Relaxed structures: Ba3Y4O9

In Ba3Y4O9, one Y atom in 8 (site 3 of 4) was replaced by Sb or Ce. All runs used one cell of 32 atoms, in which the atoms and the lattice relaxed.

Ba3Y4O9 (R3), relaxed in vdW-DF3-opt2 (Quantum ESPRESSO):
{"group": "R3", "cell": {"a": 6.092, "c": 25.399}, "sites": [["Ba", "3a", 0, 0, 0.1651], ["Ba", "3a", 0, 0, 0.5797], ["Ba", "3a", 0, 0, 0.9999], ["O", "9b", 0.0142, 0.5716, 0.0269], ["O", "9b", 0.1038, 0.3342, 0.916], ["O", "9b", 0.114, 0.7682, 0.4729], ["Y", "3a", 0, 0, 0.3008], ["Y", "3a", 0, 0, 0.426], ["Y", "3a", 0, 0, 0.7393], ["Y", "3a", 0, 0, 0.8648]]}

Ba3Y4O9 (R3), relaxed in LDA (SIESTA):
{"group": "R3", "cell": {"a": 6.007, "c": 25.106}, "sites": [["Ba", "3a", 0, 0, 0.1652], ["Ba", "3a", 0, 0, 0.5768], ["Ba", "3a", 0, 0, 0.9996], ["O", "9b", 0.0153, 0.5741, 0.0274], ["O", "9b", 0.1048, 0.335, 0.9159], ["O", "9b", 0.1156, 0.7707, 0.4735], ["Y", "3a", 0, 0, 0.301], ["Y", "3a", 0, 0, 0.4258], ["Y", "3a", 0, 0, 0.7395], ["Y", "3a", 0, 0, 0.8649]]}

Sb substituting for Y (site 3 of 4) in Ba3Y4O9 (R3), 1 in 8, relaxed in PBEsol (our DFT code):
32
Lattice="3.0331 5.2534 0 3.0331 -5.2534 0 0 -3.5023 -16.9345" pbc="T T T"
Ba 3.033 1.751 -16.847
Y 3.033 -1.751 -16.053
O 1.712 -2.963 -14.808
O 4.743 -2.289 -14.808
O 2.644 -0.001 -14.808
Ba 3.033 -5.253 -14.432
Y 3.033 1.751 -13.467
Ba 3.033 -1.751 -12.613
O 3.396 -7.044 -12.072
O 1.3 -4.673 -12.072
O 4.402 -4.043 -12.072
Y 3.033 -5.253 -10.783
Y 3.033 1.751 -10.279
O 4.26 -4.067 -9.217
O 0.414 -1.656 -9.217
O 4.425 0.469 -9.217
Ba 3.033 -1.751 -8.368
Y 3.033 -5.253 -7.627
O 2.665 -3.486 -6.368
O 4.719 -1.202 -6.368
O 1.714 -0.565 -6.368
Ba 3.033 1.751 -6.088
Y 3.033 -1.751 -4.949
Ba 3.033 -5.253 -4.284
O 4.386 -3.1 -3.752
O 1.189 -2.248 -3.752
O 3.525 0.095 -3.752
Y 3.033 1.751 -2.523
Sb 3.033 -1.751 -1.612
O 4.404 -2.902 -0.617
O 1.35 -2.363 -0.617
O 3.345 0.012 -0.617

Sb substituting for Y (site 3 of 4) in Ba3Y4O9 (R3), 1 in 8, relaxed in vdW-DF3-opt2 (Quantum ESPRESSO):
32
Lattice="3.055 5.2915 0 3.055 -5.2915 0 0 -3.5277 -17.0065" pbc="T T T"
Ba 3.055 1.764 -16.948
Y 3.055 -1.764 -16.118
O 1.713 -2.964 -14.867
O 4.765 -2.326 -14.867
O 2.687 -0.002 -14.867
Ba 3.055 -5.291 -14.531
Y 3.055 1.764 -13.53
Ba 3.055 -1.764 -12.652
O 3.392 -7.097 -12.118
O 1.323 -4.681 -12.118
O 4.45 -4.097 -12.118
Y 3.055 -5.291 -10.831
Y 3.055 1.764 -10.328
O 4.307 -4.113 -9.246
O 0.395 -1.673 -9.246
O 4.464 0.495 -9.246
Ba 3.055 -1.764 -8.432
Y 3.055 -5.291 -7.656
O 2.7 -3.512 -6.394
O 4.747 -1.197 -6.394
O 1.718 -0.582 -6.394
Ba 3.055 1.764 -6.149
Y 3.055 -1.764 -4.982
Ba 3.055 -5.291 -4.279
O 4.421 -3.098 -3.756
O 1.217 -2.28 -3.756
O 3.527 0.086 -3.756
Y 3.055 1.764 -2.524
Sb 3.055 -1.764 -1.631
O 4.45 -2.908 -0.614
O 1.367 -2.399 -0.614
O 3.349 0.016 -0.614

Sb substituting for Y (site 3 of 4) in Ba3Y4O9 (R3), 1 in 8, relaxed in LDA (SIESTA):
32
Lattice="3.012 5.217 0 3.012 -5.217 0 0 -3.478 -16.7875" pbc="T T T"
Ba 3.012 1.739 -16.738
Y 3.012 -1.739 -15.919
O 1.696 -2.927 -14.672
O 4.699 -2.285 -14.672
O 2.641 -0.005 -14.672
Ba 3.012 -5.217 -14.338
Y 3.012 1.739 -13.363
Ba 3.012 -1.739 -12.5
O 3.337 -6.997 -11.96
O 1.307 -4.609 -11.96
O 4.391 -4.045 -11.96
Y 3.012 -5.217 -10.692
Y 3.012 1.739 -10.204
O 4.238 -4.047 -9.124
O 0.401 -1.647 -9.124
O 4.397 0.477 -9.124
Ba 3.012 -1.739 -8.327
Y 3.012 -5.217 -7.562
O 2.666 -3.466 -6.301
O 4.681 -1.175 -6.301
O 1.689 -0.576 -6.301
Ba 3.012 1.739 -6.035
Y 3.012 -1.739 -4.927
Ba 3.012 -5.217 -4.217
O 4.357 -3.035 -3.687
O 1.217 -2.256 -3.687
O 3.462 0.074 -3.687
Y 3.012 1.739 -2.441
Sb 3.012 -1.739 -1.687
O 4.392 -2.925 -0.633
O 1.295 -2.341 -0.633
O 3.35 0.049 -0.633

Ce substituting for Y (site 3 of 4) in Ba3Y4O9 (R3), 1 in 8, spin-polarized, relaxed in PBEsol (our DFT code):
32
Lattice="3.0321 5.2517 0 3.0321 -5.2517 0 0 -3.5012 -16.9366" pbc="T T T"
Ba 3.032 1.751 -16.888
Y 3.032 -1.751 -16.085
O 1.743 -2.979 -14.775
O 4.74 -2.253 -14.775
O 2.613 -0.02 -14.775
Ba 3.032 -5.252 -14.469
Y 3.032 1.751 -13.499
Ba 3.032 -1.751 -12.658
O 3.369 -7.057 -12.041
O 1.3 -4.641 -12.041
O 4.427 -4.057 -12.041
Y 3.032 -5.252 -10.808
Y 3.032 1.751 -10.309
O 4.246 -4.035 -9.198
O 0.446 -1.66 -9.198
O 4.404 0.443 -9.198
Ba 3.032 -1.751 -8.448
Y 3.032 -5.252 -7.656
O 2.622 -3.512 -6.356
O 4.762 -1.225 -6.356
O 1.712 -0.515 -6.356
Ba 3.032 1.751 -6.082
Y 3.032 -1.751 -5.074
Ba 3.032 -5.252 -4.22
O 4.353 -2.882 -3.615
O 1.392 -2.329 -3.615
O 3.351 -0.041 -3.615
Y 3.032 1.751 -2.36
Ce 3.032 -1.751 -1.844
O 3.486 0.119 -0.702
O 1.392 2.174 -0.702
O 4.218 2.959 -0.702
